Relaxed structures: EuCr2As2

In EuCr2As2, one Cr atom in 16 was replaced by Fe or Ni. All runs used one cell of 40 atoms, in which the atoms and the lattice relaxed.

EuCr2As2 (Immm), spin-polarized, relaxed in PBEsol:
{"group": "Immm", "cell": {"a": 3.853, "b": 3.855, "c": 11.984}, "sites": [["As", "4i", 0, 0, 0.3732], ["Cr", "4j", 0, 0.5, 0.2497], ["Eu", "2a", 0, 0, 0]]}

Fe substituting for Cr in EuCr2As2 (Immm), 1 in 16, spin-polarized, relaxed in PBEsol:
{"group": "Imm2", "cell": {"a": 7.716, "b": 7.72, "c": 23.82}, "sites": [["As", "4c", 0.2451, 0, 0.0653], ["As", "4c", 0.2497, 0, 0.4366], ["As", "4c", 0.2498, 0.5, 0.4371], ["As", "4c", 0.2499, 0, 0.5628], ["As", "4d", 0, 0.2455, 0.1846], ["As", "4d", 0, 0.2494, 0.8134], ["As", "4d", 0, 0.2495, 0.6872], ["As", "4d", 0, 0.25, 0.3127], ["Cr", "2a", 0, 0, 0.3748], ["Cr", "2a", 0, 0, 0.6247], ["Cr", "2a", 0, 0, 0.8756], ["Cr", "2b", 0, 0.5, 0.1245], ["Cr", "2b", 0, 0.5, 0.375], ["Cr", "2b", 0, 0.5, 0.6254], ["Cr", "2b", 0, 0.5, 0.8751], ["Cr", "8e", 0.2472, 0.2478, 0.6251], ["Cr", "8e", 0.2493, 0.2504, 0.3748], ["Eu", "4c", 0.2493, 0.5, 0.2498], ["Eu", "4c", 0.2498, 0, 0.25], ["Eu", "4d", 0, 0.2494, 0.0002], ["Eu", "4d", 0, 0.2512, 0.5002], ["Fe", "2a", 0, 0, 0.1253]]}

Fe substituting for Cr in EuCr2As2 (Immm), 1 in 16, spin-polarized, relaxed in r2SCAN:
{"group": "Imm2", "cell": {"a": 8.09, "b": 8.119, "c": 24.284}, "sites": [["As", "4c", 0.2446, 0.5, 0.5652], ["As", "4c", 0.2487, 0.5, 0.0634], ["As", "4c", 0.2496, 0.5, 0.9362], ["As", "4c", 0.2497, 0.5, 0.4367], ["As", "4d", 0, 0.25, 0.8136], ["As", "4d", 0, 0.2506, 0.3137], ["As", "4d", 0, 0.2516, 0.1867], ["As", "4d", 0, 0.2566, 0.6847], ["Cr", "2a", 0, 0, 0.1267], ["Cr", "2a", 0, 0, 0.3742], ["Cr", "2a", 0, 0, 0.6248], ["Cr", "2a", 0, 0, 0.8745], ["Cr", "2b", 0, 0.5, 0.1257], ["Cr", "2b", 0, 0.5, 0.3745], ["Cr", "2b", 0, 0.5, 0.8742], ["Cr", "8e", 0.2497, 0.2495, 0.8757], ["Cr", "8e", 0.2499, 0.2504, 0.1244], ["Eu", "4c", 0.2487, 0, 0.2507], ["Eu", "4c", 0.2496, 0, 0.7499], ["Eu", "4d", 0, 0.2486, 0.4993], ["Eu", "4d", 0, 0.2506, 0.0001], ["Fe", "2b", 0, 0.5, 0.625]]}

Ni substituting for Cr in EuCr2As2 (Immm), 1 in 16, spin-polarized, relaxed in PBEsol:
{"group": "Imm2", "cell": {"a": 7.706, "b": 7.711, "c": 23.845}, "sites": [["As", "4c", 0.2479, 0, 0.066], ["As", "4c", 0.2488, 0.5, 0.0627], ["As", "4c", 0.2497, 0.5, 0.9368], ["As", "4c", 0.2497, 0.5, 0.4373], ["As", "4d", 0, 0.2464, 0.184], ["As", "4d", 0, 0.2503, 0.3126], ["As", "4d", 0, 0.2504, 0.8135], ["As", "4d", 0, 0.2506, 0.6871], ["Cr", "2a", 0, 0, 0.3747], ["Cr", "2a", 0, 0, 0.6246], ["Cr", "2a", 0, 0, 0.8757], ["Cr", "2b", 0, 0.5, 0.1246], ["Cr", "2b", 0, 0.5, 0.3752], ["Cr", "2b", 0, 0.5, 0.6254], ["Cr", "2b", 0, 0.5, 0.8753], ["Cr", "8e", 0.2468, 0.2466, 0.6251], ["Cr", "8e", 0.2492, 0.2503, 0.3748], ["Eu", "4c", 0.2486, 0, 0.2492], ["Eu", "4c", 0.2494, 0.5, 0.2498], ["Eu", "4d", 0, 0.2481, 0.0007], ["Eu", "4d", 0, 0.2513, 0.5004], ["Ni", "2a", 0, 0, 0.1246]]}

Ni substituting for Cr in EuCr2As2 (Immm), 1 in 16, spin-polarized, relaxed in r2SCAN:
{"group": "Imm2", "cell": {"a": 8.066, "b": 8.088, "c": 24.257}, "sites": [["As", "4c", 0.2423, 0.5, 0.0661], ["As", "4c", 0.2495, 0.5, 0.9375], ["As", "4c", 0.2497, 0, 0.9367], ["As", "4c", 0.2499, 0.5, 0.5638], ["As", "4d", 0, 0.2498, 0.6864], ["As", "4d", 0, 0.2498, 0.8134], ["As", "4d", 0, 0.2502, 0.3128], ["As", "4d", 0, 0.2585, 0.1835], ["Cr", "2a", 0, 0, 0.1256], ["Cr", "2a", 0, 0, 0.3745], ["Cr", "2a", 0, 0, 0.6257], ["Cr", "2a", 0, 0, 0.8743], ["Cr", "2b", 0, 0.5, 0.3743], ["Cr", "2b", 0, 0.5, 0.6258], ["Cr", "2b", 0, 0.5, 0.8745], ["Cr", "8e", 0.2492, 0.2492, 0.3758], ["Cr", "8e", 0.2498, 0.2503, 0.1243], ["Eu", "4c", 0.2488, 0.5, 0.2493], ["Eu", "4c", 0.2494, 0, 0.2495], ["Eu", "4d", 0, 0.2498, 0.5003], ["Eu", "4d", 0, 0.2513, 0.0007], ["Ni", "2b", 0, 0.5, 0.1249]]}
